Relaxed structures: Zr2Mo2CN

In Zr2Mo2CN, every Mo atom was replaced by V, Nb or Ta. Each began in the structure of Zr2Mo2CN, and the atoms and the lattice relaxed within its symmetry.

Zr2Mo2CN (P2/m), relaxed in SG4 (VASP):
{"group": "P2/m", "cell": {"a": 4.932, "b": 3.149, "c": 5.396, "beta": 93.14}, "sites": [["C", "1f", 0, 0.5, 0.5], ["Mo", "2m", 0.2216, 0, 0.6805], ["N", "1a", 0, 0, 0], ["Zr", "2n", 0.2709, 0.5, 0.1845]]}

Zr2Mo2CN (P2/m), relaxed in r2SCAN+D3(BJ) (our DFT code):
{"group": "P2/m", "cell": {"a": 4.946, "b": 3.164, "c": 5.408, "beta": 93.15}, "sites": [["C", "1f", 0, 0.5, 0.5], ["Mo", "2m", 0.2241, 0, 0.6802], ["N", "1a", 0, 0, 0], ["Zr", "2n", 0.2727, 0.5, 0.1852]]}

Zr2Mo2CN (P2/m), relaxed in HSE06 (our DFT code):
{"group": "P2/m", "cell": {"a": 4.935, "b": 3.161, "c": 5.408, "beta": 93.23}, "sites": [["C", "1f", 0, 0.5, 0.5], ["Mo", "2m", 0.2196, 0, 0.6819], ["N", "1a", 0, 0, 0], ["Zr", "2n", 0.2725, 0.5, 0.1861]]}

Zr2Mo2CN (P2/m), relaxed in HSEsol (our DFT code):
{"group": "P2/m", "cell": {"a": 4.908, "b": 3.142, "c": 5.377, "beta": 93.18}, "sites": [["C", "1f", 0, 0.5, 0.5], ["Mo", "2m", 0.2199, 0, 0.6818], ["N", "1a", 0, 0, 0], ["Zr", "2n", 0.2726, 0.5, 0.1856]]}

Zr2V2CN (P2/m), relaxed in SG4 (VASP):
{"group": "P2/m", "cell": {"a": 4.989, "b": 3.094, "c": 5.303, "beta": 103.3}, "sites": [["C", "1f", 0, 0.5, 0.5], ["N", "1a", 0, 0, 0], ["V", "2m", 0.1961, 0, 0.7193], ["Zr", "2n", 0.2815, 0.5, 0.2176]]}

Zr2V2CN (P2/m), relaxed in r2SCAN+D3(BJ) (our DFT code):
{"group": "P2/m", "cell": {"a": 4.975, "b": 3.092, "c": 5.259, "beta": 95.99}, "sites": [["C", "1f", 0, 0.5, 0.5], ["N", "1a", 0, 0, 0], ["V", "2m", 0.201, 0, 0.6904], ["Zr", "2n", 0.2812, 0.5, 0.1935]]}

Zr2V2CN (P2/m), relaxed in HSE06 (our DFT code):
{"group": "P2/m", "cell": {"a": 5.007, "b": 3.078, "c": 5.311, "beta": 102.26}, "sites": [["C", "1f", 0, 0.5, 0.5], ["N", "1a", 0, 0, 0], ["V", "2m", 0.195, 0, 0.7174], ["Zr", "2n", 0.2833, 0.5, 0.2128]]}

Zr2V2CN (P2/m), relaxed in HSEsol (our DFT code):
{"group": "P2/m", "cell": {"a": 4.977, "b": 3.06, "c": 5.279, "beta": 102.67}, "sites": [["C", "1f", 0, 0.5, 0.5], ["N", "1a", 0, 0, 0], ["V", "2m", 0.1945, 0, 0.7187], ["Zr", "2n", 0.284, 0.5, 0.214]]}

Zr2Nb2CN (P2/m), relaxed in SG4 (VASP):
{"group": "P2/m", "cell": {"a": 5.119, "b": 3.222, "c": 5.42, "beta": 96.93}, "sites": [["C", "1f", 0, 0.5, 0.5], ["N", "1a", 0, 0, 0], ["Nb", "2m", 0.2296, 0, 0.6956], ["Zr", "2n", 0.26, 0.5, 0.1943]]}

Zr2Nb2CN (P2/m), relaxed in r2SCAN+D3(BJ) (our DFT code):
{"group": "P2/m", "cell": {"a": 5.121, "b": 3.227, "c": 5.46, "beta": 95.32}, "sites": [["C", "1f", 0, 0.5, 0.5], ["N", "1a", 0, 0, 0], ["Nb", "2m", 0.2327, 0, 0.6886], ["Zr", "2n", 0.2613, 0.5, 0.1886]]}

Zr2Nb2CN (P2/m), relaxed in HSE06 (our DFT code):
{"group": "P2/m", "cell": {"a": 5.128, "b": 3.225, "c": 5.448, "beta": 95.58}, "sites": [["C", "1f", 0, 0.5, 0.5], ["N", "1a", 0, 0, 0], ["Nb", "2m", 0.2303, 0, 0.6888], ["Zr", "2n", 0.2596, 0.5, 0.1893]]}

Zr2Nb2CN (P2/m), relaxed in HSEsol (our DFT code):
{"group": "P2/m", "cell": {"a": 5.104, "b": 3.209, "c": 5.413, "beta": 96.15}, "sites": [["C", "1f", 0, 0.5, 0.5], ["N", "1a", 0, 0, 0], ["Nb", "2m", 0.2306, 0, 0.6914], ["Zr", "2n", 0.2595, 0.5, 0.191]]}

Zr2Ta2CN (P2/m), relaxed in SG4 (VASP):
{"group": "P2/m", "cell": {"a": 5.086, "b": 3.177, "c": 5.469, "beta": 91.29}, "sites": [["C", "1f", 0, 0.5, 0.5], ["N", "1a", 0, 0, 0], ["Ta", "2m", 0.2307, 0, 0.6727], ["Zr", "2n", 0.2643, 0.5, 0.1739]]}

Zr2Ta2CN (P2/m), relaxed in r2SCAN+D3(BJ) (our DFT code):
{"group": "P2/m", "cell": {"a": 5.092, "b": 3.178, "c": 5.498, "beta": 90.43}, "sites": [["C", "1f", 0, 0.5, 0.5], ["N", "1a", 0, 0, 0], ["Ta", "2m", 0.2331, 0, 0.6687], ["Zr", "2n", 0.266, 0.5, 0.1703]]}

Zr2Ta2CN (P2/m), relaxed in HSE06 (our DFT code):
{"group": "P2/m", "cell": {"a": 5.103, "b": 3.184, "c": 5.504, "beta": 90.73}, "sites": [["C", "1f", 0, 0.5, 0.5], ["N", "1a", 0, 0, 0], ["Ta", "2m", 0.23, 0, 0.6707], ["Zr", "2n", 0.2651, 0.5, 0.1714]]}

Zr2Ta2CN (P2/m), relaxed in HSEsol (our DFT code):
{"group": "P2/m", "cell": {"a": 5.076, "b": 3.166, "c": 5.472, "beta": 90.82}, "sites": [["C", "1f", 0, 0.5, 0.5], ["N", "1a", 0, 0, 0], ["Ta", "2m", 0.2293, 0, 0.6714], ["Zr", "2n", 0.2653, 0.5, 0.1717]]}

Zr2Nb2CN (P2/m), held on the lattice of Zr2Mo2CN, relaxed in PBEsol (our DFT code):
{"group": "P2/m", "cell": {"a": 4.928, "b": 3.151, "c": 5.399, "beta": 93.22}, "sites": [["C", "1f", 0, 0.5, 0.5], ["N", "1a", 0, 0, 0], ["Nb", "2m", 0.2372, 0, 0.6796], ["Zr", "2n", 0.263, 0.5, 0.1804]]}

Zr2Nb2CN (P2/m), held on the lattice of Zr2Mo2CN, relaxed in SG4 (VASP):
{"group": "P2/m", "cell": {"a": 4.932, "b": 3.149, "c": 5.396, "beta": 93.14}, "sites": [["C", "1f", 0, 0.5, 0.5], ["N", "1a", 0, 0, 0], ["Nb", "2m", 0.2364, 0, 0.6793], ["Zr", "2n", 0.263, 0.5, 0.1803]]}

Zr2Nb2CN (P2/m), held on the lattice of Zr2Mo2CN, relaxed in r2SCAN+D3(BJ) (our DFT code):
{"group": "P2/m", "cell": {"a": 4.946, "b": 3.164, "c": 5.408, "beta": 93.15}, "sites": [["C", "1f", 0, 0.5, 0.5], ["N", "1a", 0, 0, 0], ["Nb", "2m", 0.2389, 0, 0.6791], ["Zr", "2n", 0.2637, 0.5, 0.1803]]}

Zr2Nb2CN (P2/m), held on the lattice of Zr2Mo2CN, relaxed in HSE06 (our DFT code):
{"group": "P2/m", "cell": {"a": 4.935, "b": 3.161, "c": 5.408, "beta": 93.23}, "sites": [["C", "1f", 0, 0.5, 0.5], ["N", "1a", 0, 0, 0], ["Nb", "2m", 0.2372, 0, 0.6796], ["Zr", "2n", 0.2623, 0.5, 0.1811]]}

Zr2Nb2CN (P2/m), held on the lattice of Zr2Mo2CN, relaxed in HSEsol (our DFT code):
{"group": "P2/m", "cell": {"a": 4.908, "b": 3.141, "c": 5.378, "beta": 93.17}, "sites": [["C", "1f", 0, 0.5, 0.5], ["N", "1a", 0, 0, 0], ["Nb", "2m", 0.2376, 0, 0.6797], ["Zr", "2n", 0.2624, 0.5, 0.1808]]}
